Magnetic moments of Cr4Zr2Si5 (Ibam)

The starting structure is Materials Project mp-31125.

VASP relaxed the atoms and the lattice in PBE, with PBE PAW potentials (Si, Cr_pv, Zr_sv), a 520 eV cutoff, Gaussian smearing of 0.1 eV and 5×5×5 k-points along the computed cell's own vectors. The spins are collinear and spin–orbit coupling is left out, so no moment has an orbital part. An atom's moment is the part within a sphere round it, so the atoms' moments needn't add up to the cell's.

Computing times, on virtual CPUs of a shared Intel Xeon server
Method | k-points | Work | Runs | Total CPU time
PBE (VASP) | 5×5×5 | 1 cell of 22 atoms, relaxed | 4 | 5.7 h
A total includes any relaxation, mostly from another method's geometry, and further runs for band edges, spin states, other properties or references, whose cells and meshes can differ.

The PBE formation energy is against the pure elements, each relaxed by the same method, and has no fitted corrections. In a test on known compounds, such values lay typically 0.05 eV per atom from measured enthalpies, and over 0.18 in one case of ten. It doesn't show whether the crystal is stable against other compounds.

The crystal is orthorhombic, Ibam (No. 72), with a = 7.596 Å, b = 16.096 Å, c = 4.955 Å. These and the sites are of the conventional cell, and the computed one has 22 atoms.

Element | Site | Position | Spin moment in PBE (μB)
Si | 4a | 0, 0, 1/4 | 0.00
Si | 8j | 0.2907, 0.2891, 0 | 0.00
Si | 8j | 0.4271, 0.0641, 0 | 0.00
Cr | 8g | 0, 0.3089, 1/4 | 0.00
Cr | 8j | 0.2471, 0.4386, 0 | 0.00
Zr | 8j | 0.1215, 0.1412, 0 | 0.00

Property | Method and value
Net spin moment of the 22-atom cell | PBE gives 0.00 μB
Formation energy | PBE gives −0.547 eV/atom
Volume | PBE gives 13.77 Å³ per atom

In PBE the state given has no atom with a moment of 0.1 μB or more, and no gap or one of under 0.1 eV. Its spins started with sizes of 3 μB on Cr. The crystal was first relaxed from a start with parallel spins, and two other patterns of signs were then tried at that geometry. Both ended with much the same moments as the first. An order that wasn't tried may lie lower. The relaxation kept the symmetry of the atoms and their starting spins. Any distortions of under 0.02 Å were then averaged out.

The measured lattice constant a is 7.6354 Å (Crerar and Mar, 2004), while PBE gives 7.596 Å. The measured lattice constant b is 16.125 Å (Crerar and Mar, 2004), while PBE gives 16.096 Å. The measured lattice constant c is 5.0008 Å (Crerar and Mar, 2004), while PBE gives 4.955 Å.